Triclinic LaY5Mo2O12 from first principles

LaY5Mo2O12 was derived from Y3MoO6 (R-3) by replacing 16.7% of the Y by La in an ordered pattern.

Method
The geometry is from r2SCAN (500 eV cutoff). Values from the hybrid HSE06 follow a separate relaxation.

Computing times, on virtual CPUs of a shared Intel Xeon server
Method | k-points | One run
r2SCAN | 3×3×3 | 1.7 min on 4 CPUs
HISS | 3×3×3 | 3.6 min on 6 CPUs
HSE06 | 3×3×3 | 2.4 min on 6 CPUs
One run is the wall time to compute the 20-atom cell from scratch, at fixed geometry with those k-points, plus any analysis of its bands, orbitals and charges, which differs between methods. Semilocal runs correct the energies, forces and stresses of HISS and HSE06 for a coarse k-mesh, and a single run's time leaves them out.

The HSE06 k-mesh is coarse, which can put its gap about 0.05 eV off. Bulk LaY5Mo2O12 was computed with parallel spins. At its relaxed geometry under PBEsol, one antiparallel start ends within 15 meV per magnetic atom, so the true order is left open.

Properties
Method | Band gap (eV) | Formation energy (eV/atom) | Spin moment per atom (μB) | Volume per atom (Å³)
r2SCAN | 1.70 | −3.311 | 0.30 | 14.49
HSE06 | 2.88 | −3.188 | 0.30 | 14.39

In r2SCAN the valence edge is mainly Mo d and O p; the conduction edge is mainly Mo d and Y d. PBEsol in a DFT program disagrees on the band gap, giving 0.62 eV. The hybrid HISS in a DFT program disagrees on the band gap, giving 3.78 eV. PBEsol+DMFT in the program w2dynamics has no result, as its self-consistent loop didn't settle.

Stability
At 0 K, r2SCAN finds no imaginary vibration at the zone centre. Its r2SCAN energy of mixing from Y3MoO6 and La3MoO6 in the R-3 structure is +7 meV/atom.

Structure
The crystal is triclinic (P1). Its primitive cell in POSCAR format:
LaY5Mo2O12
1.0
4.8306 2.7732 3.6778
-4.7768 2.7524 3.6235
0.0088 -5.5088 3.6381
O La Y Mo
12 1 5 2
Direct
0.4416 0.5957 0.1999
0.5781 0.4078 0.8062
0.1948 0.4371 0.5676
0.8099 0.571 0.416
0.5886 0.1938 0.4337
0.4135 0.8085 0.5698
0.9086 0.0403 0.6937
0.096 0.9659 0.3081
0.6937 0.9091 0.0409
0.3075 0.0715 0.9584
0.0206 0.694 0.8996
0.9452 0.3012 0.098
0.2422 0.4259 0.9364
0.7521 0.572 0.0658
0.9337 0.2476 0.4298
0.0642 0.7588 0.568
0.4313 0.9406 0.2487
0.5763 0.0587 0.7564
0.9974 0.9979 0.0015
0.5047 0.5026 0.5014